Relaxed structures: LaMnSi

Films of LaMnSi with (100) faces were cut to different thicknesses. Each has the bulk's composition, and bare surfaces. Indices refer to the conventional cell of the ordered crystal (P4/nmm). The in-plane lattice was held at the bulk's, and all atoms relaxed.

The (100) surface of LaMnSi (P4/nmm), 8.0 Å film, spin-polarized, relaxed in PBE (GPAW):
12
Lattice="4.0105 0 0 0 7.8101 0 0 0 19.0133" pbc="T T F"
La 2.005 5.84 6.387
Si 2.005 1.092 6.625
Mn 0 7.804 7.108
La 0 2.753 8.2
Si 0 6.081 8.728
Mn 2.005 7.662 8.776
Mn 0 0.148 10.237
Si 2.005 1.729 10.285
La 2.005 5.057 10.813
Mn 2.005 0.006 11.905
Si 0 6.718 12.388
La 0 1.97 12.627
